Relaxed structures: Ti3RuZn2

The outermost plane of Ti on both faces of a (101) film of Ti3RuZn2 was replaced by Zr, Nb or Hf. The film has 18 atoms in its cell. They relaxed, at the in-plane lattice that an earlier step gave it.

A (101) film of Ti3RuZn2, about 9 Å thick ({310} on the underlying cubic axes), relaxed in PBEsol:
18
Lattice="9.7619 0 0 0 3.0787 0 0 0 20.8278" pbc="T T F"
Zn 1.294 1.539 6.486
Ti 5.646 0 6.574
Ti 8.894 0 7.382
Ru 4.11 1.539 7.598
Zn 6.91 1.539 8.341
Ti 2.143 0 8.449
Zn 0.04 1.539 9.33
Ti 4.934 0 9.502
Ti 7.82 0 10.414
Ru 2.939 1.539 10.414
Ti 0.944 0 11.326
Zn 5.839 1.539 11.498
Ti 3.735 0 12.379
Zn 8.73 1.539 12.487
Ru 1.768 1.539 13.229
Ti 6.746 0 13.446
Ti 0.233 0 14.254
Zn 4.585 1.539 14.342

A (101) film of Ti3RuZn2, about 9 Å thick ({310} on the underlying cubic axes), relaxed in r2SCAN:
18
Lattice="9.7619 0 0 0 3.0787 0 0 0 20.8278" pbc="T T F"
Zn 1.315 1.539 6.413
Ti 5.65 0 6.519
Ti 8.909 0 7.316
Ru 4.123 1.539 7.582
Zn 6.925 1.539 8.304
Ti 2.139 0 8.41
Zn 0.042 1.539 9.303
Ti 4.946 0 9.494
Ti 7.82 0 10.414
Ru 2.939 1.539 10.414
Ti 0.933 0 11.334
Zn 5.837 1.539 11.525
Ti 3.74 0 12.418
Zn 8.715 1.539 12.524
Ru 1.755 1.539 13.246
Ti 6.732 0 13.512
Ti 0.228 0 14.309
Zn 4.564 1.539 14.415

A (101) film of Ti3RuZn2, about 9 Å thick ({310} on the underlying cubic axes), with Zr for the outermost Ti, spin-polarized, relaxed in PBEsol:
18
Lattice="9.7619 0 0 0 3.0787 0 0 0 20.8566" pbc="T T F"
Zr 5.745 0 6.401
Zn 1.234 1.539 6.461
Ti 8.88 0 7.442
Ru 4.065 1.539 7.627
Ti 2.094 0 8.425
Zn 6.883 1.539 8.426
Zn 0.053 1.539 9.397
Ti 4.88 0 9.483
Ti 7.82 0 10.428
Ru 2.939 1.539 10.428
Ti 0.999 0 11.374
Zn 5.825 1.539 11.46
Ti 3.784 0 12.432
Zn 8.758 1.539 12.431
Ru 1.813 1.539 13.229
Ti 6.761 0 13.415
Zn 4.645 1.539 14.396
Zr 0.133 0 14.456

A (101) film of Ti3RuZn2, about 9 Å thick ({310} on the underlying cubic axes), with Zr for the outermost Ti, spin-polarized, relaxed in r2SCAN (doubtful):
18
Lattice="9.7619 0 0 0 3.0787 0 0 0 20.8566" pbc="T T F"
Zr 5.697 0 6.306
Zn 1.331 1.539 6.344
Ti 8.939 0 7.363
Ru 4.053 1.539 7.605
Ti 2.051 0 8.364
Zn 6.873 1.539 8.37
Zn 0.058 1.539 9.412
Ti 4.858 0 9.455
Ti 7.82 0 10.428
Ru 2.939 1.539 10.428
Ti 1.02 0 11.401
Zn 5.82 1.539 11.445
Ti 3.828 0 12.492
Zn 8.767 1.539 12.486
Ru 1.826 1.539 13.252
Ti 6.701 0 13.493
Zn 4.547 1.539 14.512
Zr 0.181 0 14.55

A (101) film of Ti3RuZn2, about 9 Å thick ({310} on the underlying cubic axes), with Nb for the outermost Ti, spin-polarized, relaxed in PBEsol:
18
Lattice="9.7619 0 0 0 3.0787 0 0 0 20.8566" pbc="T T F"
Zn 1.298 1.539 6.485
Nb 5.798 0 6.591
Ti 8.864 0 7.244
Ru 4.138 1.539 7.622
Zn 6.99 1.539 8.438
Ti 2.131 0 8.469
Zn 0.001 1.539 9.262
Ti 4.946 0 9.532
Ti 7.82 0 10.428
Ru 2.939 1.539 10.428
Ti 0.933 0 11.325
Zn 5.878 1.539 11.594
Ti 3.747 0 12.388
Zn 8.65 1.539 12.419
Ru 1.741 1.539 13.235
Ti 6.777 0 13.613
Nb 0.081 0 14.266
Zn 4.581 1.539 14.372

A (101) film of Ti3RuZn2, about 9 Å thick ({310} on the underlying cubic axes), with Nb for the outermost Ti, spin-polarized, relaxed in r2SCAN:
18
Lattice="9.7619 0 0 0 3.0787 0 0 0 20.8566" pbc="T T F"
Zn 1.422 1.539 6.395
Nb 5.802 0 6.479
Ti 8.918 0 7.152
Ru 4.184 1.539 7.614
Ti 2.122 0 8.435
Zn 7.007 1.539 8.365
Zn 9.761 1.539 9.244
Ti 4.968 0 9.513
Ti 7.82 0 10.428
Ru 2.939 1.539 10.428
Ti 0.91 0 11.343
Zn 5.88 1.539 11.613
Ti 3.756 0 12.422
Zn 8.633 1.539 12.492
Ru 1.694 1.539 13.243
Ti 6.722 0 13.705
Nb 0.076 0 14.377
Zn 4.457 1.539 14.462

A (101) film of Ti3RuZn2, about 9 Å thick ({310} on the underlying cubic axes), with Hf for the outermost Ti, spin-polarized, relaxed in PBEsol:
18
Lattice="9.7619 0 0 0 3.0787 0 0 0 20.8566" pbc="T T F"
Hf 5.759 0 6.45
Zn 1.262 1.539 6.473
Ti 8.884 0 7.391
Ru 4.07 1.539 7.63
Ti 2.103 0 8.439
Zn 6.915 1.539 8.429
Zn 0.035 1.539 9.365
Ti 4.899 0 9.493
Ti 7.82 0 10.428
Ru 2.939 1.539 10.428
Ti 0.98 0 11.363
Zn 5.843 1.539 11.492
Ti 3.776 0 12.417
Zn 8.726 1.539 12.428
Ru 1.808 1.539 13.227
Ti 6.757 0 13.465
Hf 0.119 0 14.407
Zn 4.616 1.539 14.384

A (101) film of Ti3RuZn2, about 9 Å thick ({310} on the underlying cubic axes), with Hf for the outermost Ti, spin-polarized, relaxed in r2SCAN (doubtful):
18
Lattice="9.7619 0 0 0 3.0787 0 0 0 20.8566" pbc="T T F"
Hf 5.727 0 6.367
Zn 1.337 1.539 6.351
Ti 8.922 0 7.34
Ru 4.053 1.539 7.604
Ti 2.049 0 8.368
Zn 6.882 1.539 8.391
Zn 0.048 1.539 9.397
Ti 4.862 0 9.465
Ti 7.82 0 10.428
Ru 2.939 1.539 10.428
Ti 1.016 0 11.392
Zn 5.831 1.539 11.46
Ti 3.83 0 12.489
Zn 8.758 1.539 12.466
Ru 1.826 1.539 13.252
Ti 6.718 0 13.517
Hf 0.152 0 14.49
Zn 4.542 1.539 14.506
